Relaxed structures: MnCo3Ni

Hydrostatic pressure was applied to MnCo3Ni. The atoms and the lattice relaxed at each pressure.

MnCo3Ni (R3m), spin-polarized, relaxed in PBEsol (VASP):
{"group": "R3m", "cell": {"a": 2.436, "c": 29.988}, "sites": [["Co", "3a", 0, 0, 0.4009], ["Co", "3a", 0, 0, 0.601], ["Co", "3a", 0, 0, 0.9998], ["Mn", "3a", 0, 0, 0.7988], ["Ni", "3a", 0, 0, 0.1996]]}

MnCo3Ni (R3m), at 2 GPa, spin-polarized, relaxed in PBEsol (VASP):
{"group": "R3m", "cell": {"a": 2.429, "c": 29.899}, "sites": [["Co", "3a", 0, 0, 0.4008], ["Co", "3a", 0, 0, 0.601], ["Co", "3a", 0, 0, 0.9998], ["Mn", "3a", 0, 0, 0.7988], ["Ni", "3a", 0, 0, 0.1996]]}

MnCo3Ni (R3m), at 4 GPa, spin-polarized, relaxed in PBEsol (VASP):
{"group": "R3m", "cell": {"a": 2.423, "c": 29.824}, "sites": [["Co", "3a", 0, 0, 0.4008], ["Co", "3a", 0, 0, 0.6009], ["Co", "3a", 0, 0, 0.9998], ["Mn", "3a", 0, 0, 0.7988], ["Ni", "3a", 0, 0, 0.1997]]}

MnCo3Ni (R3m), at 6 GPa, spin-polarized, relaxed in PBEsol (VASP):
{"group": "R3m", "cell": {"a": 2.417, "c": 29.742}, "sites": [["Co", "3a", 0, 0, 0.4008], ["Co", "3a", 0, 0, 0.6009], ["Co", "3a", 0, 0, 0.9999], ["Mn", "3a", 0, 0, 0.7988], ["Ni", "3a", 0, 0, 0.1997]]}
